Relaxed structures: Ta2W5

In Ta2W5, a fraction x of the W atoms was replaced by Re. Every composition used one cell of 7 atoms with 5 of these sites, and the atoms and the lattice relaxed.

Ta2W5 (C2/m), relaxed in r2SCAN:
{"group": "C2/m", "cell": {"a": 9.618, "b": 4.522, "c": 5.302, "beta": 95.5}, "sites": [["Ta", "4i", 0.1451, 0, 0.0709], ["W", "2c", 0, 0, 0.5], ["W", "4i", 0.0687, 0.5, 0.7832], ["W", "4i", 0.2146, 0.5, 0.3641]]}

Ta2W5 (C2/m), relaxed in PBEsol:
{"group": "C2/m", "cell": {"a": 9.555, "b": 4.501, "c": 5.28, "beta": 95.57}, "sites": [["Ta", "4i", 0.1448, 0, 0.071], ["W", "2c", 0, 0, 0.5], ["W", "4i", 0.0691, 0.5, 0.7833], ["W", "4i", 0.2144, 0.5, 0.3632]]}

Ta2W5 (C2/m), relaxed in HSE06:
{"group": "C2/m", "cell": {"a": 9.612, "b": 4.514, "c": 5.296, "beta": 95.32}, "sites": [["Ta", "4i", 0.1457, 0, 0.0707], ["W", "2c", 0, 0, 0.5], ["W", "4i", 0.068, 0.5, 0.783], ["W", "4i", 0.2148, 0.5, 0.3652]]}

Ta2Re2W3 (Cm), relaxed in PBEsol:
{"group": "Cm", "cell": {"a": 9.513, "b": 4.458, "c": 5.254, "beta": 95.84}, "sites": [["Re", "2a", 0.0704, 0.5, 0.7843], ["Re", "2a", 0.2146, 0.5, 0.3607], ["Ta", "2a", 0.1438, 0, 0.0716], ["Ta", "2a", 0.3547, 0.5, 0.9288], ["W", "2a", 0.0002, 0, 0.5], ["W", "2a", 0.2861, 0, 0.6378], ["W", "2a", 0.4303, 0, 0.2169]]}

Ta2Re2W3 (Cm), relaxed in HSE06:
{"group": "Cm", "cell": {"a": 9.543, "b": 4.476, "c": 5.265, "beta": 95.72}, "sites": [["Re", "2a", 0.2852, 0, 0.6384], ["Re", "2a", 0.43, 0, 0.216], ["Ta", "2a", 0.1464, 0, 0.0705], ["Ta", "2a", 0.3559, 0.5, 0.9286], ["W", "2a", 0.0687, 0.5, 0.7828], ["W", "2a", 0.2139, 0.5, 0.3639], ["W", "2a", 0.4998, 0.5, 0.4996]]}

Ta2Re3W2 (Cm), relaxed in PBEsol:
{"group": "Cm", "cell": {"a": 9.474, "b": 4.436, "c": 5.25, "beta": 95.99}, "sites": [["Re", "2a", 0.072, 0.5, 0.7828], ["Re", "2a", 0.2158, 0.5, 0.3607], ["Re", "2a", 0.4263, 0, 0.217], ["Ta", "2a", 0.1433, 0, 0.0729], ["Ta", "2a", 0.3559, 0.5, 0.9287], ["W", "2a", 0.0009, 0, 0.4997], ["W", "2a", 0.2859, 0, 0.6381]]}

Ta2Re3W2 (Cm), relaxed in HSE06:
{"group": "Cm", "cell": {"a": 9.506, "b": 4.444, "c": 5.265, "beta": 96.0}, "sites": [["Re", "2a", 0.0715, 0.5, 0.7815], ["Re", "2a", 0.2157, 0.5, 0.3612], ["Re", "2a", 0.427, 0, 0.2189], ["Ta", "2a", 0.144, 0, 0.0727], ["Ta", "2a", 0.3552, 0.5, 0.9296], ["W", "2a", 0.0007, 0, 0.4996], ["W", "2a", 0.2859, 0, 0.6366]]}

Ta2Re4W (C2/m), relaxed in PBEsol:
{"group": "C2/m", "cell": {"a": 9.471, "b": 4.414, "c": 5.227, "beta": 95.97}, "sites": [["Re", "4i", 0.0745, 0.5, 0.7818], ["Re", "4i", 0.2156, 0.5, 0.3542], ["Ta", "4i", 0.143, 0, 0.0755], ["W", "2c", 0, 0, 0.5]]}

Ta2Re4W (C2/m), relaxed in HSE06:
{"group": "C2/m", "cell": {"a": 9.495, "b": 4.427, "c": 5.235, "beta": 96.12}, "sites": [["Re", "4i", 0.0732, 0.5, 0.7803], ["Re", "4i", 0.2159, 0.5, 0.3551], ["Ta", "4i", 0.1443, 0, 0.0757], ["W", "2c", 0, 0, 0.5]]}

Ta2Re5 (C2/m), relaxed in PBEsol:
{"group": "C2/m", "cell": {"a": 9.44, "b": 4.397, "c": 5.205, "beta": 95.47}, "sites": [["Re", "2c", 0, 0, 0.5], ["Re", "4i", 0.0785, 0.5, 0.7846], ["Re", "4i", 0.2125, 0.5, 0.3529], ["Ta", "4i", 0.1411, 0, 0.0766]]}

Ta2Re5 (C2/m), relaxed in HSE06:
{"group": "C2/m", "cell": {"a": 9.466, "b": 4.395, "c": 5.221, "beta": 95.34}, "sites": [["Re", "2c", 0, 0, 0.5], ["Re", "4i", 0.0773, 0.5, 0.7832], ["Re", "4i", 0.213, 0.5, 0.3533], ["Ta", "4i", 0.1422, 0, 0.0776]]}
